Crystal record: CsK2Br3 (I4/mmm)

CsK2Br3 was derived from CsK2Br3 (P-3m1) by relaxing it anew from a structure of space group I4/mmm.

How was it computed?
Structure relaxed by r2SCAN in our DFT code. Also run on that structure: the hybrid HSE06 (our DFT code). Relaxed separately: PBEsol (our DFT code) and the machine-learned potential SevenNet-l3i5.

Computing times, on virtual CPUs of a shared AMD EPYC server
Method | k-points | One run
r2SCAN (our DFT code) | 5×5×5 | 44 s on 1 CPU
PBEsol (our DFT code) | 5×5×5 | 21 s on 1 CPU
rSCAN (Quantum ESPRESSO) | 5×5×5 | not given
DD-r2SCANH (VASP) | 3×3×3 | not given
HSE06 (our DFT code) | 3×3×3 | 37 s on 1 CPU
SevenNet-l3i5 | n/a | under 1 s on 1 CPU
One run is the wall time to compute the 6-atom cell from scratch, at fixed geometry with those k-points, plus any analysis of its bands, orbitals and charges, which differs between methods. One run of DD-r2SCANH (VASP) leaves out the run for its permittivity. Semilocal runs correct the energies, forces and stresses of HSE06 (our DFT code) for a coarse k-mesh, and a single run's time leaves them out.

The formation energy's elemental references include the Br2 molecule. The HSE06 k-mesh is coarse, which can put its gap about 0.05 eV off.

Where are the atoms?
Tetragonal, I4/mmm (No. 139), with a = 4.900 Å, c = 20.544 Å
K 4e (0, 0, 0.3320)
Br 2b (0, 0, 1/2), 4e (0, 0, 0.1734)
Cs 2a (0, 0, 0)

Cs has 6 Br at 3.47 to 3.56 Å; K has 6 Br at 3.26 to 3.47 Å.

What is known of its stability?
At 0 K, r2SCAN finds no imaginary vibration at the zone centre, though PBEsol in the program VASP finds a vibration that is very soft or unstable. In r2SCAN another structure, of space group P-3m1, lies 22 meV/atom lower.

What does the calculation predict?
Property | Method and value
Band gap (eV) | r2SCAN gives 4.87, HSE06 gives 5.41, PBEsol gives 4.18
Formation energy (eV/atom) | r2SCAN gives −2.059, PBEsol gives −1.845, SevenNet-l3i5 gives −1.839
Volume per atom (Å³) | r2SCAN gives 41.11, PBEsol gives 39.64, SevenNet-l3i5 gives 42.79
Mean static permittivity | r2SCAN gives 6.1, PBEsol gives 6.7
Bulk modulus (GPa) | PBEsol gives 14, SevenNet-l3i5 gives 12
Harmonic-mean electron mass (m_e) | r2SCAN gives 0.397, HSE06 gives 0.392, PBEsol gives 0.378
Mean electronic permittivity | r2SCAN gives 2.43, PBEsol gives 2.62

In r2SCAN the valence edge is mainly Br p. The hybrid DD-r2SCANH in the program VASP disagrees on the band gap, giving 7.46 eV.